Crystal record: Ti2CoPtNi2Zn2 (C222)

Ti2CoPtNi2Zn2 was derived from TiPtNiZn (I-4m2) by replacing 50% of the Pt by Co in an ordered pattern.

How was it computed?
We optimised the atoms and lattice with plane-wave r2SCAN in our DFT code, keeping the symmetry. For comparison we relaxed it with the hybrid HSE06 (our DFT code), PBEsol (our DFT code) and the machine-learned potential PET-OMat-S.

Computing times, on virtual CPUs of a shared AMD EPYC server
Method | k-points | One run
r2SCAN (our DFT code) | 9×9×7 | 1.8 min on 1 CPU
PBEsol (our DFT code) | 9×9×7 | 74 s on 1 CPU
revTPSS (VASP) | 9×9×7 | not given
HSE06 (our DFT code) | 7×7×6 | 1.9 min on 6 CPUs
PET-OMat-S | n/a | under 1 s on 1 CPU
One run is the wall time to compute the 8-atom cell from scratch, at fixed geometry with those k-points, plus any analysis of its bands, orbitals and charges, which differs between methods.

The properties listed below are for a state with no moment on Co or Ni. HSE06 tends to make a metal's bands too wide and its moments too large, so a GGA is often nearer to measurement. The density of states is a broadened average over interpolated bands, and can be 20% or more from the value at the Fermi level itself.

What does the calculation predict?
Property | r2SCAN | HSE06 | PBEsol | PET-OMat-S
Formation energy (eV/atom) | −0.486 | −0.453 | −0.509 | −0.490
Volume per atom (Å³) | 12.83 | 12.85 | 12.65 | 13.16
Bulk modulus (GPa) | n/a | 187 | 194 | 172
Density of states within 0.4 eV of E_F (states/eV per atom) | 0.46 | 0.32 | 0.50 | n/a
Shear modulus (GPa) | n/a | n/a | 76 | 62
Debye temperature from elasticity (K) | n/a | n/a | 399 | 364

It has no band gap in r2SCAN. It has none in HSE06 either.

What is known of its stability?
At 0 K, r2SCAN finds no imaginary vibration at the zone centre. Its r2SCAN energy of mixing from TiPtNiZn and TiCoNiZn in the I-4m2 structure is +16 meV/atom.

Where are the atoms?
The crystal is orthorhombic (C222). Its primitive cell in extended XYZ format, in Å:
8
Lattice="-1.9163 -3.4765 -1.9163 1.9163 -3.4765 1.9163 -3.8514 0 3.8514" pbc="T T T"
Ti -3.807 0 3.807
Ti -1.97 -3.477 1.97
Ni -3.847 -1.738 1.93
Ni -0.005 -1.738 1.921
Zn -3.826 -3.477 3.826
Zn -1.951 0 1.951
Co -1.93 -1.738 3.847
Pt -1.921 -1.738 0.005